Crystal record: TaMoPt2 (Pmm2)

TaMoPt2 was modelled from WMoPt2 (Pmm2; itself made from MoIr by substitution) by replacing W by Ta.

Method
Our DFT code relaxed the cell in r2SCAN, with our DFT code's soft PAW datasets, plane waves to 500 eV, Gaussian smearing of 0.1 eV. That geometry also served for PBEsol+SOC (our DFT code) and all-electron PBEsol (FLEUR). A copy was also relaxed with the machine-learned potential MACE-MPA-0.

Computing times, on virtual CPUs of a shared Intel Xeon (Granite Rapids) server
Method | k-points | One run
r2SCAN (our DFT code) | 15×9×8 | 4.1 min on 1 CPU
r2SCAN (VASP) | 15×9×8 | not given
PBEsol+SOC (our DFT code) | 15×9×8 | 4.2 min on 1 CPU
PBEsol (FLEUR) | 15×9×8 | not given
r2SCAN+SOC (our DFT code) | 15×9×8 | 12 min on 1 CPU
MACE-MPA-0 | n/a | under 1 s on 1 CPU
One run is the wall time to compute the 4-atom cell from scratch, at fixed geometry with those k-points, plus any analysis of its bands, orbitals and charges, which differs between methods.

The Fermi velocity is from interpolated bands, which at times puts it 10 to 20% too low. The density of states is a broadened average over interpolated bands, and can be 20% or more from the value at the Fermi level itself.

Structure
data_TaMoPt2
_symmetry_space_group_name_H-M 'Pmm2'
_symmetry_Int_Tables_number 25
_cell_length_a 2.767
_cell_length_b 4.535
_cell_length_c 4.983
_cell_angle_alpha 90
_cell_angle_beta 90
_cell_angle_gamma 90
loop_
_atom_site_label
_atom_site_fract_x
_atom_site_fract_y
_atom_site_fract_z
Mo1 0 0 0.8255
Ta1 0 0.5 0.1662
Pt1 0.5 0 0.3351
Pt2 0.5 0.5 0.6733

Properties
Property | Method and value
Formation energy (eV/atom) | r2SCAN gives −0.532, MACE-MPA-0 gives −0.484
Volume per atom (Å³) | r2SCAN gives 15.63, MACE-MPA-0 gives 15.80
Bulk modulus (GPa) | MACE-MPA-0 gives 254
Density of states at E_F (states/eV per atom) | r2SCAN gives 0.44, PBEsol+SOC gives 0.50, PBEsol gives 0.49
Mean Fermi velocity (10⁵ m/s) | r2SCAN gives 5.5, PBEsol+SOC gives 4.7, PBEsol gives 5.0

It has no band gap in r2SCAN, and the states at the Fermi level are mainly Mo d, Pt d and Ta d.

Stability
At 0 K, MACE-MPA-0 finds no imaginary vibration in a supercell of 64 atoms.